Relaxed structures: Ru3Ni

In strained Ru3Ni, one Ni atom in 9 was replaced by Mn or Fe. All runs used one cell of 36 atoms, in which the atoms and the lattice normal to the strained plane relaxed.

Mn substituting for Ni in Ru3Ni (P-6m2), under +1% of biaxial strain in the (0001) plane, 1 in 9, spin-polarized, relaxed in PBE:
{"group": "P-6m2", "cell": {"a": 8.172, "c": 8.356}, "sites": [["Mn", "1a", 0, 0, 0], ["Ni", "1c", "1/3", "2/3", 0], ["Ni", "1e", "2/3", "1/3", 0], ["Ni", "6l", 0.0004, 0.3337, 0], ["Ru", "1b", 0, 0, 0.5], ["Ru", "1d", "1/3", "2/3", 0.5], ["Ru", "1f", "2/3", "1/3", 0.5], ["Ru", "6m", 0.001, 0.3339, 0.5], ["Ru", "6n", 0.2221, 0.4442, 0.2476], ["Ru", "6n", 0.2236, 0.1118, 0.2482], ["Ru", "6n", 0.5556, 0.1111, 0.2481]]}

Fe substituting for Ni in Ru3Ni (P-6m2), under +1% of biaxial strain in the (0001) plane, 1 in 9, spin-polarized, relaxed in PBE:
{"group": "P-6m2", "cell": {"a": 8.172, "c": 8.345}, "sites": [["Fe", "1a", 0, 0, 0], ["Ni", "1c", "1/3", "2/3", 0], ["Ni", "1e", "2/3", "1/3", 0], ["Ni", "6l", 0.0006, 0.3337, 0], ["Ru", "1b", 0, 0, 0.5], ["Ru", "1d", "1/3", "2/3", 0.5], ["Ru", "1f", "2/3", "1/3", 0.5], ["Ru", "6m", 0.0006, 0.3335, 0.5], ["Ru", "6n", 0.2222, 0.4444, 0.2477], ["Ru", "6n", 0.2229, 0.1115, 0.2476], ["Ru", "6n", 0.5556, 0.1111, 0.2478]]}
